Relaxed structures: HfTi2SiO8

Hydrostatic pressure was applied to HfTi2SiO8. The atoms and the lattice relaxed at each pressure.

HfTi2SiO8 (Pmmm), unstable to distortion according to a learned potential, relaxed in LAK (VASP):
{"group": "Pmmm", "cell": {"a": 2.981, "b": 6.495, "c": 6.544}, "sites": [["Hf", "1a", 0, 0, 0], ["O", "2m", 0, 0.3123, 0], ["O", "2n", 0, 0.2106, 0.5], ["O", "2s", 0.5, 0, 0.207], ["O", "2t", 0.5, 0.5, 0.32], ["Si", "1g", 0, 0.5, 0.5], ["Ti", "1d", 0.5, 0, 0.5], ["Ti", "1f", 0.5, 0.5, 0]]}

HfTi2SiO8 (Pmmm), unstable to distortion according to a learned potential, relaxed in PBE (CP2K):
{"group": "Pmmm", "cell": {"a": 2.978, "b": 6.517, "c": 6.559}, "sites": [["Hf", "1a", 0, 0, 0], ["O", "2m", 0, 0.3124, 0], ["O", "2n", 0, 0.2082, 0.5], ["O", "2s", 0.5, 0, 0.2057], ["O", "2t", 0.5, 0.5, 0.3194], ["Si", "1g", 0, 0.5, 0.5], ["Ti", "1d", 0.5, 0, 0.5], ["Ti", "1f", 0.5, 0.5, 0]]}

HfTi2SiO8 (Pmmm), at 2.5 GPa, relaxed in r2SCAN (VASP):
{"group": "Pmmm", "cell": {"a": 2.953, "b": 6.438, "c": 6.484}, "sites": [["Hf", "1a", 0, 0, 0], ["O", "2m", 0, 0.3124, 0], ["O", "2n", 0, 0.2106, 0.5], ["O", "2s", 0.5, 0, 0.2079], ["O", "2t", 0.5, 0.5, 0.319], ["Si", "1g", 0, 0.5, 0.5], ["Ti", "1d", 0.5, 0, 0.5], ["Ti", "1f", 0.5, 0.5, 0]]}

HfTi2SiO8 (Pmmm), at 2.5 GPa, relaxed in PBEsol (VASP):
{"group": "Pmmm", "cell": {"a": 2.944, "b": 6.437, "c": 6.48}, "sites": [["Hf", "1a", 0, 0, 0], ["O", "2m", 0, 0.3126, 0], ["O", "2n", 0, 0.2097, 0.5], ["O", "2s", 0.5, 0, 0.2083], ["O", "2t", 0.5, 0.5, 0.3182], ["Si", "1g", 0, 0.5, 0.5], ["Ti", "1d", 0.5, 0, 0.5], ["Ti", "1f", 0.5, 0.5, 0]]}

HfTi2SiO8 (Pmmm), at 2.5 GPa, relaxed in LAK (VASP):
{"group": "Pmmm", "cell": {"a": 2.974, "b": 6.472, "c": 6.52}, "sites": [["Hf", "1a", 0, 0, 0], ["O", "2m", 0, 0.3122, 0], ["O", "2n", 0, 0.211, 0.5], ["O", "2s", 0.5, 0, 0.2073], ["O", "2t", 0.5, 0.5, 0.3198], ["Si", "1g", 0, 0.5, 0.5], ["Ti", "1d", 0.5, 0, 0.5], ["Ti", "1f", 0.5, 0.5, 0]]}

HfTi2SiO8 (Pmmm), at 2.5 GPa, relaxed in PBE (CP2K):
{"group": "Pmmm", "cell": {"a": 2.971, "b": 6.487, "c": 6.528}, "sites": [["Hf", "1a", 0, 0, 0], ["O", "2m", 0, 0.3123, 0], ["O", "2n", 0, 0.2089, 0.5], ["O", "2s", 0.5, 0, 0.206], ["O", "2t", 0.5, 0.5, 0.3189], ["Si", "1g", 0, 0.5, 0.5], ["Ti", "1d", 0.5, 0, 0.5], ["Ti", "1f", 0.5, 0.5, 0]]}

HfTi2SiO8 (Pmmm), at 5 GPa, relaxed in r2SCAN (VASP):
{"group": "Pmmm", "cell": {"a": 2.947, "b": 6.414, "c": 6.459}, "sites": [["Hf", "1a", 0, 0, 0], ["O", "2m", 0, 0.3123, 0], ["O", "2n", 0, 0.211, 0.5], ["O", "2s", 0.5, 0, 0.2081], ["O", "2t", 0.5, 0.5, 0.3186], ["Si", "1g", 0, 0.5, 0.5], ["Ti", "1d", 0.5, 0, 0.5], ["Ti", "1f", 0.5, 0.5, 0]]}

HfTi2SiO8 (Pmmm), at 5 GPa, relaxed in PBEsol (VASP):
{"group": "Pmmm", "cell": {"a": 2.938, "b": 6.412, "c": 6.455}, "sites": [["Hf", "1a", 0, 0, 0], ["O", "2m", 0, 0.3125, 0], ["O", "2n", 0, 0.2101, 0.5], ["O", "2s", 0.5, 0, 0.2085], ["O", "2t", 0.5, 0.5, 0.3178], ["Si", "1g", 0, 0.5, 0.5], ["Ti", "1d", 0.5, 0, 0.5], ["Ti", "1f", 0.5, 0.5, 0]]}

HfTi2SiO8 (Pmmm), at 5 GPa, relaxed in LAK (VASP):
{"group": "Pmmm", "cell": {"a": 2.968, "b": 6.447, "c": 6.495}, "sites": [["Hf", "1a", 0, 0, 0], ["O", "2m", 0, 0.3121, 0], ["O", "2n", 0, 0.2115, 0.5], ["O", "2s", 0.5, 0, 0.2075], ["O", "2t", 0.5, 0.5, 0.3194], ["Si", "1g", 0, 0.5, 0.5], ["Ti", "1d", 0.5, 0, 0.5], ["Ti", "1f", 0.5, 0.5, 0]]}

HfTi2SiO8 (Pmmm), at 5 GPa, relaxed in PBE (CP2K):
{"group": "Pmmm", "cell": {"a": 2.965, "b": 6.459, "c": 6.5}, "sites": [["Hf", "1a", 0, 0, 0], ["O", "2m", 0, 0.3121, 0], ["O", "2n", 0, 0.2094, 0.5], ["O", "2s", 0.5, 0, 0.2063], ["O", "2t", 0.5, 0.5, 0.3184], ["Si", "1g", 0, 0.5, 0.5], ["Ti", "1d", 0.5, 0, 0.5], ["Ti", "1f", 0.5, 0.5, 0]]}

HfTi2SiO8 (Pmmm), at 7.5 GPa, relaxed in r2SCAN (VASP):
{"group": "Pmmm", "cell": {"a": 2.941, "b": 6.391, "c": 6.436}, "sites": [["Hf", "1a", 0, 0, 0], ["O", "2m", 0, 0.3122, 0], ["O", "2n", 0, 0.2114, 0.5], ["O", "2s", 0.5, 0, 0.2084], ["O", "2t", 0.5, 0.5, 0.3183], ["Si", "1g", 0, 0.5, 0.5], ["Ti", "1d", 0.5, 0, 0.5], ["Ti", "1f", 0.5, 0.5, 0]]}

HfTi2SiO8 (Pmmm), at 7.5 GPa, relaxed in PBEsol (VASP):
{"group": "Pmmm", "cell": {"a": 2.931, "b": 6.388, "c": 6.43}, "sites": [["Hf", "1a", 0, 0, 0], ["O", "2m", 0, 0.3124, 0], ["O", "2n", 0, 0.2105, 0.5], ["O", "2s", 0.5, 0, 0.2087], ["O", "2t", 0.5, 0.5, 0.3175], ["Si", "1g", 0, 0.5, 0.5], ["Ti", "1d", 0.5, 0, 0.5], ["Ti", "1f", 0.5, 0.5, 0]]}

HfTi2SiO8 (Pmmm), at 7.5 GPa, relaxed in LAK (VASP):
{"group": "Pmmm", "cell": {"a": 2.962, "b": 6.423, "c": 6.472}, "sites": [["Hf", "1a", 0, 0, 0], ["O", "2m", 0, 0.312, 0], ["O", "2n", 0, 0.2119, 0.5], ["O", "2s", 0.5, 0, 0.2077], ["O", "2t", 0.5, 0.5, 0.3191], ["Si", "1g", 0, 0.5, 0.5], ["Ti", "1d", 0.5, 0, 0.5], ["Ti", "1f", 0.5, 0.5, 0]]}

HfTi2SiO8 (Pmmm), at 7.5 GPa, relaxed in PBE (CP2K):
{"group": "Pmmm", "cell": {"a": 2.958, "b": 6.432, "c": 6.473}, "sites": [["Hf", "1a", 0, 0, 0], ["O", "2m", 0, 0.3119, 0], ["O", "2n", 0, 0.2099, 0.5], ["O", "2s", 0.5, 0, 0.2066], ["O", "2t", 0.5, 0.5, 0.3181], ["Si", "1g", 0, 0.5, 0.5], ["Ti", "1d", 0.5, 0, 0.5], ["Ti", "1f", 0.5, 0.5, 0]]}
